Relaxed structures: RhPt5

Films of RhPt5 with (100) faces were cut to different thicknesses. Each has the bulk's composition, and bare surfaces. The in-plane lattice was held at the bulk's, and all atoms relaxed.

The (100) surface of RhPt5 (Cmmm), 3.9 Å film, relaxed in r2SCAN:
12
Lattice="11.7727 0 0 0 3.9156 0 0 0 14.947" pbc="T T F"
Pt 1.946 0 6.539
Pt 9.827 0 6.539
Pt 0 1.958 6.539
Pt 3.927 1.958 6.543
Pt 7.845 1.958 6.543
Rh 5.886 0 6.609
Rh 0 0 8.338
Pt 3.941 0 8.408
Pt 7.832 0 8.408
Pt 1.959 1.958 8.404
Pt 5.886 1.958 8.408
Pt 9.814 1.958 8.404

The (100) surface of RhPt5 (Cmmm), 3.9 Å film, relaxed in PBEsol:
12
Lattice="11.7028 0 0 0 3.8938 0 0 0 14.947" pbc="T T F"
Pt 1.939 0 6.542
Pt 9.763 0 6.542
Pt 0 1.947 6.542
Pt 3.907 1.947 6.549
Pt 7.795 1.947 6.549
Rh 5.851 0 6.612
Rh 0 0 8.335
Pt 3.912 0 8.405
Pt 7.791 0 8.405
Pt 1.944 1.947 8.398
Pt 5.851 1.947 8.405
Pt 9.759 1.947 8.398

The (100) surface of RhPt5 (Cmmm), 5.8 Å film, relaxed in r2SCAN:
18
Lattice="11.7727 0 0 0 3.9156 0 0 0 16.8941" pbc="T T F"
Pt 1.947 0 6.554
Rh 5.886 0 6.583
Pt 9.825 0 6.554
Pt 0 1.958 6.555
Pt 3.922 1.958 6.564
Pt 7.85 1.958 6.564
Rh 0 0 8.447
Pt 3.95 0 8.447
Pt 7.823 0 8.447
Pt 1.939 1.958 8.447
Pt 5.886 1.958 8.447
Pt 9.833 1.958 8.447
Pt 1.947 0 10.34
Rh 5.886 0 10.311
Pt 9.825 0 10.34
Pt 0 1.958 10.339
Pt 3.922 1.958 10.33
Pt 7.85 1.958 10.33

The (100) surface of RhPt5 (Cmmm), 5.8 Å film, relaxed in PBEsol:
18
Lattice="11.7028 0 0 0 3.8938 0 0 0 16.8941" pbc="T T F"
Pt 1.938 0 6.565
Rh 5.851 0 6.593
Pt 9.765 0 6.565
Pt 0 1.947 6.564
Pt 3.903 1.947 6.571
Pt 7.8 1.947 6.571
Rh 0 0 8.447
Pt 3.922 0 8.447
Pt 7.781 0 8.447
Pt 1.93 1.947 8.447
Pt 5.851 1.947 8.447
Pt 9.773 1.947 8.447
Pt 1.938 0 10.329
Rh 5.851 0 10.301
Pt 9.765 0 10.329
Pt 0 1.947 10.33
Pt 3.903 1.947 10.323
Pt 7.8 1.947 10.323

The (100) surface of RhPt5 (Cmmm), 7.8 Å film, relaxed in r2SCAN:
24
Lattice="11.7727 0 0 0 3.9156 0 0 0 18.8411" pbc="T T F"
Pt 0 1.958 6.549
Pt 1.939 0 6.556
Rh 5.886 0 6.584
Pt 9.834 0 6.556
Pt 3.92 1.958 6.566
Pt 7.853 1.958 6.566
Pt 5.886 1.958 8.445
Rh 0 0 8.46
Pt 3.943 0 8.455
Pt 7.829 0 8.455
Pt 1.937 1.958 8.462
Pt 9.836 1.958 8.462
Pt 1.943 0 10.386
Rh 5.886 0 10.381
Pt 9.83 0 10.386
Pt 0 1.958 10.396
Pt 3.949 1.958 10.38
Pt 7.823 1.958 10.38
Rh 0 0 12.257
Pt 3.948 0 12.285
Pt 7.825 0 12.285
Pt 1.967 1.958 12.275
Pt 5.886 1.958 12.292
Pt 9.806 1.958 12.275

The (100) surface of RhPt5 (Cmmm), 7.8 Å film, relaxed in PBEsol:
24
Lattice="11.7028 0 0 0 3.8938 0 0 0 18.8411" pbc="T T F"
Pt 1.933 0 6.567
Rh 5.851 0 6.598
Pt 9.77 0 6.567
Pt 0 1.947 6.563
Pt 3.9 1.947 6.576
Pt 7.803 1.947 6.576
Rh 0 0 8.459
Pt 3.919 0 8.459
Pt 7.784 0 8.459
Pt 1.927 1.947 8.462
Pt 5.851 1.947 8.451
Pt 9.776 1.947 8.462
Pt 1.933 0 10.382
Rh 5.851 0 10.382
Pt 9.77 0 10.382
Pt 0 1.947 10.391
Pt 3.924 1.947 10.379
Pt 7.778 1.947 10.379
Rh 0 0 12.243
Pt 3.918 0 12.274
Pt 7.784 0 12.274
Pt 1.951 1.947 12.265
Pt 5.851 1.947 12.278
Pt 9.751 1.947 12.265

The (100) surface of RhPt5 (Cmmm), 9.7 Å film, relaxed in r2SCAN:
30
Lattice="11.7727 0 0 0 3.9156 0 0 0 20.7881" pbc="T T F"
Pt 1.944 0 6.538
Pt 9.829 0 6.538
Pt 0 1.958 6.54
Pt 3.914 1.958 6.541
Pt 7.859 1.958 6.541
Rh 5.886 0 6.57
Rh 0 0 8.44
Pt 3.947 0 8.442
Pt 7.826 0 8.442
Pt 5.886 1.958 8.421
Pt 1.94 1.958 8.454
Pt 9.833 1.958 8.454
Pt 1.951 0 10.394
Rh 5.886 0 10.394
Pt 9.821 0 10.394
Pt 0 1.958 10.394
Pt 3.962 1.958 10.394
Pt 7.81 1.958 10.394
Rh 0 0 12.348
Pt 3.947 0 12.346
Pt 7.826 0 12.346
Pt 1.94 1.958 12.334
Pt 9.833 1.958 12.334
Pt 5.886 1.958 12.367
Rh 5.886 0 14.218
Pt 0 1.958 14.249
Pt 3.914 1.958 14.248
Pt 7.859 1.958 14.248
Pt 1.944 0 14.25
Pt 9.829 0 14.25

The (100) surface of RhPt5 (Cmmm), 9.7 Å film, relaxed in PBEsol:
30
Lattice="11.7028 0 0 0 3.8938 0 0 0 20.7881" pbc="T T F"
Pt 1.937 0 6.557
Rh 5.851 0 6.591
Pt 9.766 0 6.557
Pt 0 1.947 6.562
Pt 3.896 1.947 6.559
Pt 7.806 1.947 6.559
Rh 0 0 8.448
Pt 5.851 1.947 8.437
Pt 3.922 0 8.451
Pt 7.781 0 8.451
Pt 1.93 1.947 8.46
Pt 9.773 1.947 8.46
Pt 1.939 0 10.394
Rh 5.851 0 10.394
Pt 9.764 0 10.394
Pt 0 1.947 10.394
Pt 3.933 1.947 10.394
Pt 7.77 1.947 10.394
Rh 0 0 12.34
Pt 3.922 0 12.337
Pt 7.781 0 12.337
Pt 1.93 1.947 12.328
Pt 9.773 1.947 12.328
Pt 5.851 1.947 12.351
Pt 1.937 0 14.231
Rh 5.851 0 14.197
Pt 9.766 0 14.231
Pt 0 1.947 14.226
Pt 3.896 1.947 14.229
Pt 7.806 1.947 14.229

The (100) surface of RhPt5 (Cmmm), 9.7 Å film, relaxed in r2SCAN+SOC:
30
Lattice="11.7602 0 0 0 3.9176 0 0 0 20.7881" pbc="T T F"
Pt 1.943 0 6.532
Pt 9.817 0 6.532
Pt 0 1.959 6.537
Pt 3.912 1.959 6.541
Pt 7.848 1.959 6.541
Rh 5.88 0 6.573
Rh 0 0 8.435
Pt 3.94 0 8.439
Pt 7.82 0 8.439
Pt 1.937 1.959 8.447
Pt 5.88 1.959 8.424
Pt 9.824 1.959 8.447
Pt 1.947 0 10.394
Rh 5.88 0 10.394
Pt 9.813 0 10.394
Pt 0 1.959 10.394
Pt 3.948 1.959 10.394
Pt 7.812 1.959 10.394
Pt 3.94 0 12.349
Pt 7.82 0 12.349
Pt 1.937 1.959 12.342
Pt 9.824 1.959 12.342
Rh 0 0 12.353
Pt 5.88 1.959 12.364
Rh 5.88 0 14.215
Pt 3.912 1.959 14.247
Pt 7.848 1.959 14.247
Pt 1.943 0 14.256
Pt 9.817 0 14.256
Pt 0 1.959 14.251
